Relaxed structures: CdAs2

Superlattices of CdAs2 and MgAs2 were built with (001) interfaces. Each has n planes of Cd and then n of Mg, and n was varied. Each stands free: its atoms and lattice relaxed, so the two kinds of layer share one in-plane lattice. The two pure crystals are given unstrained, in the same structure.

MgCdAs4 (F222), 1 + 1 superlattice, relaxed in PBEsol (VASP):
{"group": "F222", "cell": {"a": 4.645, "b": 11.105, "c": 11.248}, "sites": [["As", "16k", 0.1236, 0.1522, 0.5963], ["Cd", "4c", 0.25, 0.25, 0.25], ["Mg", "4a", 0, 0, 0]]}

MgCdAs4 (P2221), 2 + 2 superlattice, relaxed in PBEsol (VASP):
{"group": "P222_1", "cell": {"a": 4.636, "b": 7.859, "c": 7.964}, "sites": [["As", "2c", 0, 0.4409, 0.25], ["As", "2d", 0.5, 0.0486, 0.25], ["As", "4e", 0.2521, 0.2461, 0.0581], ["Cd", "2b", 0.3762, 0.5, 0.5], ["Mg", "2a", 0.1298, 0, 0.5]]}
